Relaxed structures: Li2AgBi

In Li2AgBi, every Ag atom was replaced by Na, Cu or Au. Each began in the structure of Li2AgBi, and the atoms and the lattice relaxed within its symmetry.

Li2AgBi (Fm-3m), unstable to distortion according to a learned potential, relaxed in RPBE (GPAW):
{"group": "Fm-3m", "cell": {"a": 6.831}, "sites": [["Ag", "4b", 0, 0, 0.5], ["Bi", "4a", 0, 0, 0], ["Li", "8c", 0.25, 0.25, 0.25]]}

Li2AgBi (Fm-3m), unstable to distortion according to a learned potential, relaxed in PBE (SIESTA):
{"group": "Fm-3m", "cell": {"a": 6.74}, "sites": [["Ag", "4b", 0, 0, 0.5], ["Bi", "4a", 0, 0, 0], ["Li", "8c", 0.25, 0.25, 0.25]]}

Li2NaBi (Fm-3m), relaxed in LDA (VASP):
{"group": "Fm-3m", "cell": {"a": 6.8}, "sites": [["Bi", "4a", 0, 0, 0], ["Li", "8c", 0.25, 0.25, 0.25], ["Na", "4b", 0, 0, 0.5]]}

Li2NaBi (Fm-3m), relaxed in RPBE (GPAW):
{"group": "Fm-3m", "cell": {"a": 7.102}, "sites": [["Bi", "4a", 0, 0, 0], ["Li", "8c", 0.25, 0.25, 0.25], ["Na", "4b", 0, 0, 0.5]]}

Li2NaBi (Fm-3m), relaxed in PBE (SIESTA):
{"group": "Fm-3m", "cell": {"a": 7.028}, "sites": [["Bi", "4a", 0, 0, 0], ["Li", "8c", 0.25, 0.25, 0.25], ["Na", "4b", 0, 0, 0.5]]}

Li2CuBi (Fm-3m), unstable to distortion according to a learned potential, relaxed in LDA (VASP):
{"group": "Fm-3m", "cell": {"a": 6.306}, "sites": [["Bi", "4a", 0, 0, 0], ["Cu", "4b", 0, 0, 0.5], ["Li", "8c", 0.25, 0.25, 0.25]]}

Li2CuBi (Fm-3m), unstable to distortion according to a learned potential, relaxed in RPBE (GPAW):
{"group": "Fm-3m", "cell": {"a": 6.623}, "sites": [["Bi", "4a", 0, 0, 0], ["Cu", "4b", 0, 0, 0.5], ["Li", "8c", 0.25, 0.25, 0.25]]}

Li2CuBi (Fm-3m), unstable to distortion according to a learned potential, relaxed in PBE (SIESTA):
{"group": "Fm-3m", "cell": {"a": 6.534}, "sites": [["Bi", "4a", 0, 0, 0], ["Cu", "4b", 0, 0, 0.5], ["Li", "8c", 0.25, 0.25, 0.25]]}

Li2AuBi (Fm-3m), unstable to distortion according to a learned potential, relaxed in LDA (VASP):
{"group": "Fm-3m", "cell": {"a": 6.462}, "sites": [["Au", "4b", 0, 0, 0.5], ["Bi", "4a", 0, 0, 0], ["Li", "8c", 0.25, 0.25, 0.25]]}

Li2AuBi (Fm-3m), unstable to distortion according to a learned potential, relaxed in RPBE (GPAW):
{"group": "Fm-3m", "cell": {"a": 6.756}, "sites": [["Au", "4b", 0, 0, 0.5], ["Bi", "4a", 0, 0, 0], ["Li", "8c", 0.25, 0.25, 0.25]]}

Li2AuBi (Fm-3m), unstable to distortion according to a learned potential, relaxed in PBE (SIESTA):
{"group": "Fm-3m", "cell": {"a": 6.681}, "sites": [["Au", "4b", 0, 0, 0.5], ["Bi", "4a", 0, 0, 0], ["Li", "8c", 0.25, 0.25, 0.25]]}

Li2NaBi (Fm-3m), held on the lattice of Li2AgBi, relaxed in LDA (VASP):
{"group": "Fm-3m", "cell": {"a": 6.501}, "sites": [["Bi", "4a", 0, 0, 0], ["Li", "8c", 0.25, 0.25, 0.25], ["Na", "4b", 0, 0, 0.5]]}

Li2NaBi (Fm-3m), held on the lattice of Li2AgBi, relaxed in RPBE (GPAW):
{"group": "Fm-3m", "cell": {"a": 6.831}, "sites": [["Bi", "4a", 0, 0, 0], ["Li", "8c", 0.25, 0.25, 0.25], ["Na", "4b", 0, 0, 0.5]]}

Li2NaBi (Fm-3m), held on the lattice of Li2AgBi, relaxed in PBE (SIESTA):
{"group": "Fm-3m", "cell": {"a": 6.74}, "sites": [["Bi", "4a", 0, 0, 0], ["Li", "8c", 0.25, 0.25, 0.25], ["Na", "4b", 0, 0, 0.5]]}
